Relaxed structures: Pb3SnO6

In Pb3SnO6, every Sn atom was replaced by Si or Ge. Each began in the structure of Pb3SnO6, and the atoms and the lattice relaxed within its symmetry.

Pb3SnO6 (R-3), relaxed in LDA (GPAW):
{"group": "R-3", "cell": {"a": 5.862, "c": 13.974}, "sites": [["O", "18f", 0.026, 0.4395, 0.2565], ["Pb", "3a", 0, 0, 0], ["Pb", "6c", 0, 0, 0.2655], ["Sn", "3b", 0, 0, 0.5]]}

Pb3SnO6 (R-3), relaxed in AM05 (SIESTA):
{"group": "R-3", "cell": {"a": 6.025, "c": 14.342}, "sites": [["O", "18f", 0.0304, 0.4364, 0.2579], ["Pb", "3a", 0, 0, 0], ["Pb", "6c", 0, 0, 0.2678], ["Sn", "3b", 0, 0, 0.5]]}

Pb3SiO6 (R-3), relaxed in PBEsol (our DFT code):
{"group": "R-3", "cell": {"a": 5.703, "c": 13.311}, "sites": [["O", "18f", 0.0432, 0.4667, 0.2476], ["Pb", "3a", 0, 0, 0], ["Pb", "6c", 0, 0, 0.259], ["Si", "3b", 0, 0, 0.5]]}

Pb3SiO6 (R-3), relaxed in LDA (GPAW):
{"group": "R-3", "cell": {"a": 5.637, "c": 13.183}, "sites": [["O", "18f", 0.0408, 0.4667, 0.2479], ["Pb", "3a", 0, 0, 0], ["Pb", "6c", 0, 0, 0.2585], ["Si", "3b", 0, 0, 0.5]]}

Pb3SiO6 (R-3), relaxed in AM05 (SIESTA):
{"group": "R-3", "cell": {"a": 5.772, "c": 13.384}, "sites": [["O", "18f", 0.0463, 0.4627, 0.2476], ["Pb", "3a", 0, 0, 0], ["Pb", "6c", 0, 0, 0.2585], ["Si", "3b", 0, 0, 0.5]]}

Pb3GeO6 (R-3), relaxed in PBEsol (our DFT code):
{"group": "R-3", "cell": {"a": 5.815, "c": 13.567}, "sites": [["Ge", "3b", 0, 0, 0.5], ["O", "18f", 0.0369, 0.4543, 0.2516], ["Pb", "3a", 0, 0, 0], ["Pb", "6c", 0, 0, 0.2617]]}

Pb3GeO6 (R-3), relaxed in LDA (GPAW):
{"group": "R-3", "cell": {"a": 5.748, "c": 13.408}, "sites": [["Ge", "3b", 0, 0, 0.5], ["O", "18f", 0.0357, 0.4542, 0.2521], ["Pb", "3a", 0, 0, 0], ["Pb", "6c", 0, 0, 0.2612]]}

Pb3GeO6 (R-3), relaxed in AM05 (SIESTA):
{"group": "R-3", "cell": {"a": 5.903, "c": 13.677}, "sites": [["Ge", "3b", 0, 0, 0.5], ["O", "18f", 0.04, 0.4502, 0.2525], ["Pb", "3a", 0, 0, 0], ["Pb", "6c", 0, 0, 0.2621]]}

Pb3GeO6 (R-3), held on the lattice of Pb3SnO6, relaxed in r2SCAN (our DFT code):
{"group": "R-3", "cell": {"a": 5.93, "c": 14.193}, "sites": [["Ge", "3b", 0, 0, 0.5], ["O", "18f", 0.0409, 0.4632, 0.2523], ["Pb", "3a", 0, 0, 0], ["Pb", "6c", 0, 0, 0.2702]]}

Pb3GeO6 (R-3), held on the lattice of Pb3SnO6, relaxed in PBEsol (our DFT code):
{"group": "R-3", "cell": {"a": 5.936, "c": 14.174}, "sites": [["Ge", "3b", 0, 0, 0.5], ["O", "18f", 0.0427, 0.4589, 0.253], ["Pb", "3a", 0, 0, 0], ["Pb", "6c", 0, 0, 0.2708]]}

Pb3GeO6 (R-3), held on the lattice of Pb3SnO6, relaxed in LDA (GPAW):
{"group": "R-3", "cell": {"a": 5.861, "c": 13.973}, "sites": [["Ge", "3b", 0, 0, 0.5], ["O", "18f", 0.041, 0.459, 0.2534], ["Pb", "3a", 0, 0, 0], ["Pb", "6c", 0, 0, 0.2696]]}

Pb3GeO6 (R-3), held on the lattice of Pb3SnO6, relaxed in AM05 (SIESTA):
{"group": "R-3", "cell": {"a": 6.025, "c": 14.344}, "sites": [["Ge", "3b", 0, 0, 0.5], ["O", "18f", 0.0469, 0.4543, 0.2538], ["Pb", "3a", 0, 0, 0], ["Pb", "6c", 0, 0, 0.2717]]}
